Relaxed structures: Pb2ZrTiO6

A uniaxial stress strained Pb2ZrTiO6 along [010]. Positive strain is tensile. Indices refer to the conventional cell of the ordered crystal (Amm2). On the tetragonal axes of the simpler crystal in which Ti and Zr aren't told apart, [010] is of the type <100>. The atoms and the rest of the lattice relaxed, so that the only stress is the imposed one.

Pb2ZrTiO6 (Amm2), -2% uniaxial strain along [010], relaxed in PBE (VASP):
{"group": "Amm2", "cell": {"a": 3.996, "b": 7.868, "c": 9.302}, "sites": [["O", "2a", 0, 0, 0.5189], ["O", "2a", 0, 0, 0.9996], ["O", "2b", 0.5, 0, 0.2537], ["O", "2b", 0.5, 0, 0.7605], ["O", "4e", 0.5, 0.2389, 0.0086], ["Pb", "4d", 0, 0.2331, 0.1749], ["Ti", "2b", 0.5, 0, 0.9485], ["Zr", "2b", 0.5, 0, 0.4616]]}

Pb2ZrTiO6 (Amm2), -1% uniaxial strain along [010], relaxed in PBE (VASP):
{"group": "Amm2", "cell": {"a": 4.016, "b": 7.948, "c": 9.056}, "sites": [["O", "2a", 0, 0, 0.5189], ["O", "2a", 0, 0, 0.9987], ["O", "2b", 0.5, 0, 0.2515], ["O", "2b", 0.5, 0, 0.7558], ["O", "4e", 0.5, 0.2384, 0.0067], ["Pb", "4d", 0, 0.2311, 0.1779], ["Ti", "2b", 0.5, 0, 0.9493], ["Zr", "2b", 0.5, 0, 0.4664]]}

Pb2ZrTiO6 (Amm2), +1% uniaxial strain along [010], relaxed in PBE (VASP):
{"group": "Amm2", "cell": {"a": 4.033, "b": 8.108, "c": 8.737}, "sites": [["O", "2a", 0, 0, 0.5171], ["O", "2a", 0, 0, 0.9995], ["O", "2b", 0.5, 0, 0.2455], ["O", "2b", 0.5, 0, 0.7531], ["O", "4e", 0.5, 0.2393, 0.0036], ["Pb", "4d", 0, 0.2301, 0.1814], ["Ti", "2b", 0.5, 0, 0.9542], ["Zr", "2b", 0.5, 0, 0.4703]]}

Pb2ZrTiO6 (Amm2), +2% uniaxial strain along [010], relaxed in PBE (VASP):
{"group": "Amm2", "cell": {"a": 4.035, "b": 8.189, "c": 8.63}, "sites": [["O", "2a", 0, 0, 0.0001], ["O", "2a", 0, 0, 0.5163], ["O", "2b", 0.5, 0, 0.2432], ["O", "2b", 0.5, 0, 0.7527], ["O", "4e", 0.5, 0.2398, 0.0025], ["Pb", "4d", 0, 0.23, 0.1824], ["Ti", "2b", 0.5, 0, 0.9565], ["Zr", "2b", 0.5, 0, 0.4714]]}

Pb2ZrTiO6 (Amm2), +2% uniaxial strain along [010], other dimensions held, relaxed in PBE (VASP):
{"group": "Amm2", "cell": {"a": 4.027, "b": 8.189, "c": 8.878}, "sites": [["O", "2a", 0, 0, 0.0004], ["O", "2a", 0, 0, 0.5192], ["O", "2b", 0.5, 0, 0.2497], ["O", "2b", 0.5, 0, 0.7556], ["O", "4e", 0.5, 0.239, 0.0037], ["Pb", "4d", 0, 0.2288, 0.1776], ["Ti", "2b", 0.5, 0, 0.9524], ["Zr", "2b", 0.5, 0, 0.4698]]}
